Computed properties of NbAu (P4/nmm)

This crystal was derived from W (Im-3m) by making a 4 + 4 superlattice of W and Nb (001) planes, then replacing W by Au.

The geometry is from r2SCAN (VASP, 450 eV cutoff) under symmetry constraints. Values from PBEsol (GPAW) and the machine-learned potential MACE-MPA-0 follow a separate relaxation.

Computing times, on virtual CPUs of a shared server
Method | k-points | One run
r2SCAN (VASP) | 11×11×3 | not given
r2SCAN (GPAW) | 11×11×3 | 6.2 min on 8 CPUs
PBEsol (GPAW) | 11×11×3 | 2.8 min on 8 CPUs
rSCAN (GPAW) | 11×11×3 | 7.9 min on 8 CPUs
MACE-MPA-0 | n/a | 1.5 s on 1 CPU
One run is the wall time to compute the 8-atom cell from scratch, at fixed geometry with those k-points, plus any analysis of its bands, orbitals and charges, which differs between methods.

The density of states is a broadened average over interpolated bands, and can be 20% or more from the value at the Fermi level itself.

Property | r2SCAN | PBEsol | MACE-MPA-0
Formation energy (eV/atom) | −0.103 | −0.091 | −0.072
Volume per atom (Å³) | 17.77 | 17.40 | 18.27
Bulk modulus (GPa) | n/a | n/a | 140
Density of states at E_F (states/eV per atom) | 0.61 | 0.64 | n/a

It has no band gap in r2SCAN, and the states at the Fermi level are mainly Nb d.

At 0 K, MACE-MPA-0 finds no imaginary vibration in a supercell of 32 atoms.

The crystal is tetragonal (P4/nmm). Its primitive cell in POSCAR format:
NbAu
1.0
3.4002 0 0
0 3.4002 0
0 0 12.295
Nb Au
4 4
Direct
0 0 0.9946
0 0 0.2523
0.5 0.5 0.1227
0.5 0.5 0.3804
0 0 0.5008
0 0 0.7496
0.5 0.5 0.6254
0.5 0.5 0.8742